Relaxed structures from a DFT study of interstitial As in ZnInGaO4 (R3m)

They can include metastable forms and reference structures, such as a clean host or a free molecule. Learned potentials proposed many of the starting structures, and made any amorphous part.

A periodic cell (1 As, 9 Ga, 9 In, 36 O and 9 Zn atoms, charge -1), relaxed in DD-RSH-CAM:
64
Lattice="-4.966 -8.6013 0 4.966 -8.6013 0 -1.6553 -4.7785 8.5883" pbc="T T T"
Zn -0.031 -5.745 0.005
Zn -1.555 -2.855 0.003
Zn -0.146 -11.52 0.518
O -3.338 -9.553 0.541
O 1.645 -6.756 0.511
O -1.683 -6.741 0.538
O -0.006 -15.296 0.565
O -1.803 -12.487 0.647
O 3.332 -9.527 0.585
O 0.073 -3.823 0.573
O -0.101 -9.497 0.674
O 2.067 -12.637 0.794
Ga 1.612 -6.706 2.447
O -0.033 -5.737 2.403
Ga -0.012 -15.28 2.5
O -1.688 -14.359 2.497
O 0.016 -11.52 2.485
O -3.325 -11.444 2.54
Ga -3.298 -9.566 2.469
Ga 3.29 -9.549 2.504
O 1.641 -8.616 2.508
Ga -1.681 -6.696 2.493
Ga 0.007 -3.823 2.508
O 0.009 -17.215 2.615
O 1.635 -14.41 2.593
Ga -1.73 -12.463 2.567
Ga 1.77 -12.491 2.607
O 3.384 -11.407 2.613
Ga -0.026 -9.523 2.564
O -1.691 -8.596 2.558
O 1.581 -6.657 4.349
O -0.051 -15.235 4.422
O -4.96 -12.466 4.432
O -1.655 -12.375 4.446
O -3.236 -9.602 4.439
O -1.64 -6.669 4.436
O -1.741 -18.145 4.459
O 1.669 -12.429 4.488
O -0.013 -9.588 4.459
In 0.057 -17.322 5.187
In -1.709 -14.253 5.407
In -3.307 -11.481 5.537
In 3.312 -11.484 5.523
In -1.632 -8.591 5.523
In 1.599 -8.575 5.474
In -0.016 -5.733 5.51
In 1.626 -14.371 5.57
In 0.01 -11.443 5.574
O -3.351 -13.318 6.538
O -0.022 -13.291 6.535
O -4.951 -10.671 6.53
O -0.037 -7.64 6.539
O -2.387 -15.783 6.641
O -1.656 -10.505 6.59
O 1.66 -10.476 6.575
O -3.019 -7.565 6.639
O -1.674 -4.766 6.571
As -0.696 -16.221 7.204
Zn -0.058 -13.505 8.51
Zn -3.337 -13.385 8.499
Zn 3.298 -13.361 8.524
Zn -4.963 -10.489 8.497
Zn -0.01 -7.635 8.494
Zn 1.635 -10.536 8.555

A periodic cell (1 As, 9 Ga, 9 In, 36 O and 9 Zn atoms, net moment 1 μB), relaxed in DD-RSH-CAM:
64
Lattice="-4.966 -8.6013 0 4.966 -8.6013 0 -1.6553 -4.7785 8.5883" pbc="T T T"
O 1.602 -12.409 -0.001
Zn 3.27 -5.78 0.015
Zn -0.319 -11.361 0.22
Zn -1.395 -2.775 0.211
O 0 -15.313 0.578
O -1.79 -12.496 0.636
O -3.338 -9.578 0.556
O -0.078 -9.482 0.621
O 3.352 -9.469 0.616
O -1.698 -6.685 0.556
O 1.635 -6.748 0.556
O 0.085 -3.903 0.635
O 3.213 -11.52 2.341
O 1.638 -14.211 2.398
O 0.025 -11.504 2.386
Ga -0.003 -15.234 2.504
O -1.687 -14.367 2.505
Ga -3.279 -9.585 2.473
Ga 3.234 -9.558 2.498
O -1.69 -8.57 2.511
O 1.613 -8.612 2.513
Ga -1.695 -6.668 2.512
Ga 1.629 -6.721 2.509
O -0.02 -5.786 2.507
Ga -1.712 -12.465 2.563
O -3.336 -11.471 2.555
Ga -0.039 -9.52 2.556
Ga 0.006 -3.882 2.553
O -0.002 -17.214 2.679
Ga 1.622 -12.4 2.766
O 0.018 -15.179 4.434
O 3.165 -9.665 4.41
O -3.184 -9.621 4.434
O -0.071 -3.845 4.432
O -3.316 -15.308 4.456
O -1.642 -12.409 4.461
O -0.026 -9.588 4.472
O -1.73 -6.669 4.451
O 1.635 -12.389 4.585
In -0.01 -17.392 4.966
In -1.705 -14.298 5.512
In -3.309 -11.504 5.521
In -0.024 -5.747 5.501
In 1.657 -14.316 5.6
In 3.289 -11.494 5.63
In -0.04 -11.424 5.626
In -1.653 -8.598 5.553
In 1.604 -8.6 5.556
O -4.96 -10.671 6.516
O -3.352 -13.37 6.559
O -0.04 -13.301 6.569
O -1.693 -10.502 6.612
O 1.645 -10.485 6.631
O -0.029 -7.637 6.563
O -1.65 -4.786 6.598
O -2.065 -16.067 6.803
O -2.944 -7.493 6.823
As -0.047 -16.188 7.105
Zn -6.602 -13.36 8.543
Zn -0.039 -13.44 8.539
Zn -3.356 -13.345 8.535
Zn -4.98 -10.588 8.464
Zn -0.027 -7.666 8.525
Zn -1.666 -10.566 8.587

A periodic cell (9 Ga, 9 In, 36 O and 9 Zn atoms), relaxed in HSE06:
63
Lattice="-4.966 -8.6013 0 4.966 -8.6013 0 -1.6553 -4.7785 8.5883" pbc="T T T"
Zn -1.467 -14.286 0.103
Zn 1.703 -8.783 0.099
Zn -0.145 -5.651 0.112
O -1.655 -12.387 0.513
O 1.648 -12.421 0.523
O -0.031 -9.576 0.513
O 1.632 -6.679 0.521
O 0.063 -15.189 0.636
O 3.248 -9.662 0.634
O -3.196 -9.624 0.595
O -1.68 -6.694 0.555
O -0.01 -3.799 0.554
Ga -1.743 -12.45 2.414
Ga 1.724 -12.463 2.423
Ga -3.326 -9.547 2.44
Ga -0.02 -9.469 2.416
Ga 0.027 -15.31 2.493
O -1.697 -14.352 2.469
O -3.338 -11.482 2.516
O 3.335 -11.503 2.548
Ga 3.34 -9.569 2.491
O -1.656 -8.57 2.518
O 1.649 -8.556 2.472
O 0.01 -5.738 2.464
O 1.7 -14.337 2.55
O -0.023 -11.456 2.557
Ga -1.657 -6.691 2.555
Ga 1.645 -6.683 2.595
Ga 0.001 -3.819 2.555
O 0.005 -17.205 2.684
O -1.748 -12.494 4.39
O 1.686 -12.439 4.396
O 0.015 -9.448 4.393
O -1.724 -18.197 4.48
O -3.332 -15.278 4.519
O -0.001 -15.211 4.48
O -4.937 -12.438 4.482
O -3.239 -9.598 4.465
O -1.627 -6.708 4.483
In -0.039 -11.451 4.744
In 0.007 -17.206 5.407
In -3.328 -11.471 5.533
In -1.66 -8.585 5.533
In -1.665 -14.338 5.563
In 1.687 -14.321 5.576
In 3.315 -11.5 5.576
In 1.654 -8.591 5.562
In -0.038 -5.711 5.624
O -1.686 -4.759 6.502
O -1.635 -16.256 6.56
O -3.282 -13.355 6.593
O -0.019 -13.333 6.622
O -1.583 -10.553 6.579
O -4.955 -10.475 6.558
O 1.616 -10.512 6.629
O -3.337 -7.671 6.558
O -0.005 -7.681 6.593
Zn 0.033 -11.478 7.219
Zn -1.642 -16.255 8.514
Zn -4.984 -10.55 8.53
Zn -3.289 -7.611 8.53
Zn -3.399 -13.367 8.552
Zn -0.056 -7.576 8.551

A periodic cell (9 Ga, 9 In, 36 O and 9 Zn atoms), relaxed in DD-RSH-CAM:
63
Lattice="-4.966 -8.6013 0 4.966 -8.6013 0 -1.6553 -4.7785 8.5883" pbc="T T T"
Zn -1.48 -14.286 0.105
Zn 1.698 -8.776 0.104
Zn -0.129 -5.66 0.148
O -1.654 -12.391 0.526
O 1.651 -12.422 0.535
O -0.028 -9.575 0.526
O 1.638 -6.68 0.509
O -3.166 -9.641 0.611
O -1.68 -6.692 0.564
O -0.011 -3.8 0.563
O 0.064 -15.146 0.655
O 3.214 -9.685 0.655
Ga -1.745 -12.452 2.418
Ga 1.727 -12.465 2.427
Ga -3.323 -9.549 2.444
Ga -0.02 -9.465 2.419
Ga 0.026 -15.308 2.496
O -1.703 -14.353 2.469
O -3.337 -11.484 2.516
Ga 3.338 -9.57 2.495
O -1.654 -8.57 2.517
O 1.646 -8.55 2.47
O 0.013 -5.741 2.454
O 1.703 -14.338 2.56
O -0.025 -11.454 2.558
O 3.337 -11.507 2.559
Ga -1.659 -6.695 2.556
Ga 1.647 -6.684 2.601
Ga 0.002 -3.816 2.556
O 0.005 -17.206 2.662
O -1.742 -12.494 4.385
O 1.671 -12.432 4.387
O 0.017 -9.45 4.386
O -1.721 -18.188 4.478
O -3.33 -15.28 4.518
O -0.007 -15.219 4.478
O -4.928 -12.439 4.475
O -3.244 -9.595 4.464
O -1.623 -6.715 4.475
In -0.045 -11.445 4.731
In 0.008 -17.207 5.415
In -3.326 -11.473 5.523
In -1.658 -8.586 5.522
In -1.666 -14.336 5.559
In 1.682 -14.323 5.551
In 3.313 -11.496 5.551
In 1.651 -8.592 5.559
In -0.035 -5.714 5.605
O -1.686 -4.759 6.442
O -4.956 -10.481 6.544
O -3.332 -7.668 6.543
O -1.64 -16.254 6.555
O -3.284 -13.356 6.581
O -0.02 -13.332 6.613
O -1.574 -10.558 6.558
O 1.609 -10.515 6.617
O -0.006 -7.679 6.581
Zn 0.027 -11.48 7.21
Zn -1.644 -16.254 8.523
Zn -4.979 -10.545 8.531
Zn -3.29 -7.619 8.531
Zn -3.39 -13.368 8.554
Zn -0.05 -7.583 8.554

A periodic cell (1 As, 9 Ga, 9 In, 36 O and 9 Zn atoms, charge +2, net moment 1 μB), relaxed in HSE06:
64
Lattice="-4.966 -8.6013 0 4.966 -8.6013 0 -1.6553 -4.7785 8.5883" pbc="T T T"
Zn -1.635 -14.303 0.024
Zn -3.271 -11.454 0.001
O 3.24 -9.571 0.034
Zn 1.401 -8.397 0.245
Zn -1.577 -3.152 0.242
O -1.628 -6.684 0.536
O 0.033 -15.295 0.569
O 1.606 -12.487 0.582
O -1.633 -12.41 0.564
O -3.321 -9.553 0.563
O -0.078 -9.564 0.613
O 1.666 -6.565 0.642
O 0.129 -3.879 0.647
O -0.105 -17.271 2.389
O 3.328 -11.37 2.35
O 1.718 -8.627 2.4
Ga -1.568 -6.736 2.44
Ga -0.04 -15.338 2.485
O -1.627 -14.317 2.534
Ga -1.637 -12.41 2.525
Ga 1.632 -12.34 2.468
O -0.011 -11.446 2.511
Ga -3.33 -9.556 2.521
O -1.675 -8.615 2.509
O 1.702 -14.328 2.623
O -3.266 -11.445 2.565
Ga -0.03 -9.562 2.569
Ga 1.682 -6.648 2.583
O 0.019 -5.732 2.571
Ga 0.069 -3.822 2.576
Ga 3.289 -9.557 2.789
O -0.014 -15.361 4.433
O 1.689 -12.236 4.401
O -1.511 -6.798 4.423
O -3.292 -15.34 4.489
O -4.994 -12.383 4.463
O -1.608 -12.428 4.483
O -3.341 -9.498 4.47
O 0.048 -9.53 4.484
O -1.674 -18.168 4.612
In 1.834 -14.239 4.809
In -1.692 -14.322 5.509
In -3.298 -11.458 5.508
In 0.036 -5.732 5.548
In 0.006 -17.238 5.606
In -0.006 -11.426 5.561
In -1.63 -8.625 5.553
In 3.333 -11.463 5.668
In 1.638 -8.596 5.66
O -1.584 -4.767 6.543
O -1.647 -16.22 6.609
O -3.321 -13.364 6.573
O -4.932 -10.531 6.617
O -1.662 -10.502 6.579
O -0.013 -7.634 6.627
O 1.64 -10.532 6.65
O -0.273 -13.187 6.819
O -3.26 -7.946 6.84
As 0.916 -14.738 7.042
Zn -3.341 -13.391 8.536
Zn -6.527 -13.343 8.501
Zn -1.63 -10.497 8.532
Zn -1.667 -16.221 8.579
Zn -4.946 -10.544 8.553

A periodic cell (1 As, 9 Ga, 9 In, 36 O and 9 Zn atoms, charge +2, net moment 1 μB), relaxed in DD-RSH-CAM:
64
Lattice="-4.966 -8.6013 0 4.966 -8.6013 0 -1.6553 -4.7785 8.5883" pbc="T T T"
Zn -1.637 -14.307 0.028
Zn -3.274 -11.456 0.008
O 3.242 -9.576 0
Zn 1.399 -8.411 0.246
Zn -1.592 -3.152 0.247
O -1.629 -6.681 0.546
O 0.035 -15.294 0.582
O 1.603 -12.488 0.597
O -1.64 -12.415 0.577
O -3.325 -9.551 0.571
O -0.081 -9.567 0.625
O 1.663 -6.578 0.648
O 0.116 -3.875 0.653
O -0.105 -17.269 2.408
O 3.324 -11.366 2.355
O 1.717 -8.632 2.401
Ga -1.566 -6.738 2.443
Ga -0.041 -15.336 2.493
O -1.63 -14.318 2.533
Ga -1.639 -12.412 2.531
Ga 1.625 -12.336 2.472
O -0.016 -11.448 2.509
Ga -3.33 -9.556 2.526
O -1.678 -8.614 2.503
O 1.705 -14.326 2.63
O -3.265 -11.443 2.56
Ga -0.037 -9.568 2.571
Ga 1.682 -6.649 2.58
O 0.02 -5.731 2.567
Ga 0.073 -3.82 2.573
Ga 3.289 -9.555 2.794
O -0.015 -15.357 4.43
O 1.686 -12.238 4.396
O -1.508 -6.798 4.419
O -3.29 -15.339 4.484
O -4.982 -12.38 4.455
O -1.607 -12.434 4.489
O -3.339 -9.495 4.477
O 0.039 -9.536 4.483
O -1.677 -18.166 4.611
In 1.848 -14.233 4.8
In -1.691 -14.331 5.514
In -3.296 -11.458 5.51
In 0.048 -5.734 5.541
In -0.002 -17.231 5.598
In -0.007 -11.43 5.566
In -1.631 -8.622 5.555
In 1.632 -8.598 5.648
In 3.338 -11.453 5.653
O -1.549 -4.745 6.528
O -1.657 -16.228 6.602
O -3.317 -13.364 6.566
O -4.931 -10.523 6.606
O -1.659 -10.498 6.576
O 1.638 -10.533 6.64
O -0.014 -7.637 6.619
O -0.26 -13.214 6.821
O -3.283 -7.925 6.846
As 0.949 -14.728 7.019
Zn -3.342 -13.391 8.546
Zn -6.523 -13.337 8.497
Zn -1.628 -10.497 8.542
Zn -1.674 -16.227 8.586
Zn -4.949 -10.541 8.551
